Relaxed structures: Ti3AlC2

In Ti3AlC2, one Al atom in 8 was replaced by Sb or Pt. All runs used one cell of 48 atoms, in which the atoms and the lattice relaxed.

Sb substituting for Al in Ti3AlC2 (P63/mmc), 1 in 8, relaxed in r2SCAN:
{"group": "P-6m2", "cell": {"a": 6.156, "c": 18.589}, "sites": [["Al", "1b", 0, 0, 0.5], ["Al", "3j", 0.5018, 0.0036, 0], ["Al", "3k", 0.5, 0, 0.5], ["C", "2h", "1/3", "2/3", 0.1811], ["C", "2i", "2/3", "1/3", 0.3196], ["C", "6n", 0.1667, 0.3333, 0.3196], ["C", "6n", 0.3329, 0.1665, 0.1806], ["Sb", "1a", 0, 0, 0], ["Ti", "2g", 0, 0, 0.2499], ["Ti", "2h", "1/3", "2/3", 0.3772], ["Ti", "2i", "2/3", "1/3", 0.1229], ["Ti", "6n", 0.1679, 0.3358, 0.1232], ["Ti", "6n", 0.3333, 0.1667, 0.3771], ["Ti", "6n", 0.5001, 0.0002, 0.2501]]}

Sb substituting for Al in Ti3AlC2 (P63/mmc), 1 in 8, relaxed in PBEsol:
{"group": "P-6m2", "cell": {"a": 6.118, "c": 18.454}, "sites": [["Al", "1b", 0, 0, 0.5], ["Al", "3j", 0.5018, 0.0037, 0], ["Al", "3k", 0.5001, 0.0001, 0.5], ["C", "2h", "1/3", "2/3", 0.1813], ["C", "2i", "2/3", "1/3", 0.3193], ["C", "6n", 0.1667, 0.3333, 0.3193], ["C", "6n", 0.333, 0.1665, 0.1808], ["Sb", "1a", 0, 0, 0], ["Ti", "2g", 0, 0, 0.2499], ["Ti", "2h", "1/3", "2/3", 0.3769], ["Ti", "2i", "2/3", "1/3", 0.1231], ["Ti", "6n", 0.1677, 0.3354, 0.1233], ["Ti", "6n", 0.3334, 0.1667, 0.3769], ["Ti", "6n", 0.5001, 0.0001, 0.25]]}

Sb substituting for Al in Ti3AlC2 (P63/mmc), 1 in 8, relaxed in r2SCAN+rVV10:
{"group": "P-6m2", "cell": {"a": 6.145, "c": 18.553}, "sites": [["Al", "1b", 0, 0, 0.5], ["Al", "3j", 0.5017, 0.0035, 0], ["Al", "3k", 0.5, 0, 0.5], ["C", "2h", "1/3", "2/3", 0.1811], ["C", "2i", "2/3", "1/3", 0.3195], ["C", "6n", 0.1667, 0.3333, 0.3195], ["C", "6n", 0.3329, 0.1665, 0.1805], ["Sb", "1a", 0, 0, 0], ["Ti", "2g", 0, 0, 0.2499], ["Ti", "2h", "1/3", "2/3", 0.3773], ["Ti", "2i", "2/3", "1/3", 0.1227], ["Ti", "6n", 0.1679, 0.3357, 0.123], ["Ti", "6n", "1/3", "1/6", 0.3772], ["Ti", "6n", 0.5001, 0.0002, 0.25]]}

Sb substituting for Al in Ti3AlC2 (P63/mmc), 1 in 8, relaxed in HSE06:
{"group": "P-6m2", "cell": {"a": 6.129, "c": 18.501}, "sites": [["Al", "1b", 0, 0, 0.5], ["Al", "3j", 0.5022, 0.0045, 0], ["Al", "3k", 0, 0.5, 0.5], ["C", "2h", "1/3", "2/3", 0.1811], ["C", "2i", "2/3", "1/3", 0.3196], ["C", "6n", 0.1667, 0.3333, 0.3195], ["C", "6n", 0.3329, 0.1665, 0.1806], ["Sb", "1a", 0, 0, 0], ["Ti", "2g", 0, 0, 0.2499], ["Ti", "2h", "1/3", "2/3", 0.377], ["Ti", "2i", "2/3", "1/3", 0.1232], ["Ti", "6n", 0.1678, 0.3357, 0.1235], ["Ti", "6n", 0.3333, 0.1667, 0.3768], ["Ti", "6n", 0.5001, 0.0002, 0.25]]}

Pt substituting for Al in Ti3AlC2 (P63/mmc), 1 in 8, relaxed in r2SCAN:
{"group": "P-6m2", "cell": {"a": 6.125, "c": 18.627}, "sites": [["Al", "1b", 0, 0, 0.5], ["Al", "3j", 0.5058, 0.0116, 0], ["Al", "3k", 0.0002, 0.5001, 0.5], ["C", "2h", "1/3", "2/3", 0.1798], ["C", "2i", "2/3", "1/3", 0.3193], ["C", "6n", 0.1667, 0.3334, 0.3192], ["C", "6n", 0.3326, 0.1663, 0.1802], ["Pt", "1a", 0, 0, 0], ["Ti", "2g", 0, 0, 0.2498], ["Ti", "2h", "1/3", "2/3", 0.3772], ["Ti", "2i", "2/3", "1/3", 0.1232], ["Ti", "6n", 0.0007, 0.5004, 0.2497], ["Ti", "6n", 0.1656, 0.3312, 0.1215], ["Ti", "6n", 0.3333, 0.1667, 0.3772]]}

Pt substituting for Al in Ti3AlC2 (P63/mmc), 1 in 8, relaxed in PBEsol:
{"group": "P-6m2", "cell": {"a": 6.088, "c": 18.493}, "sites": [["Al", "1b", 0, 0, 0.5], ["Al", "3j", 0.5052, 0.0105, 0], ["Al", "3k", 0, 0.5, 0.5], ["C", "2h", "1/3", "2/3", 0.18], ["C", "2i", "2/3", "1/3", 0.3189], ["C", "6n", 0.1667, 0.3334, 0.3188], ["C", "6n", 0.3326, 0.1663, 0.1804], ["Pt", "1a", 0, 0, 0], ["Ti", "2g", 0, 0, 0.2497], ["Ti", "2h", "1/3", "2/3", 0.3769], ["Ti", "2i", "2/3", "1/3", 0.1233], ["Ti", "6n", 0.0007, 0.5003, 0.2496], ["Ti", "6n", 0.1657, 0.3314, 0.1217], ["Ti", "6n", 0.3333, 0.1666, 0.3769]]}

Pt substituting for Al in Ti3AlC2 (P63/mmc), 1 in 8, relaxed in r2SCAN+rVV10:
{"group": "P-6m2", "cell": {"a": 6.114, "c": 18.591}, "sites": [["Al", "1b", 0, 0, 0.5], ["Al", "3j", 0.5057, 0.0114, 0], ["Al", "3k", 0.0002, 0.5001, 0.5], ["C", "2h", "1/3", "2/3", 0.1798], ["C", "2i", "2/3", "1/3", 0.3192], ["C", "6n", 0.1667, 0.3334, 0.3191], ["C", "6n", 0.3326, 0.1663, 0.1802], ["Pt", "1a", 0, 0, 0], ["Ti", "2g", 0, 0, 0.2498], ["Ti", "2h", "1/3", "2/3", 0.3773], ["Ti", "2i", "2/3", "1/3", 0.123], ["Ti", "6n", 0.0007, 0.5004, 0.2496], ["Ti", "6n", 0.1656, 0.3312, 0.1213], ["Ti", "6n", 0.3333, 0.1667, 0.3773]]}

Pt substituting for Al in Ti3AlC2 (P63/mmc), 1 in 8, relaxed in HSE06:
{"group": "P-6m2", "cell": {"a": 6.096, "c": 18.567}, "sites": [["Al", "1b", 0, 0, 0.5], ["Al", "3j", 0.5053, 0.0106, 0], ["Al", "3k", 0.0002, 0.5001, 0.5], ["C", "2h", "1/3", "2/3", 0.1803], ["C", "2i", "2/3", "1/3", 0.3194], ["C", "6n", 0.1667, 0.3334, 0.3193], ["C", "6n", 0.3327, 0.1663, 0.1806], ["Pt", "1a", 0, 0, 0], ["Ti", "2g", 0, 0, 0.2501], ["Ti", "2h", "1/3", "2/3", 0.3771], ["Ti", "2i", "2/3", "1/3", 0.1237], ["Ti", "6n", 0.0008, 0.5004, 0.25], ["Ti", "6n", 0.1655, 0.3311, 0.1222], ["Ti", "6n", 0.3333, 0.1666, 0.3771]]}
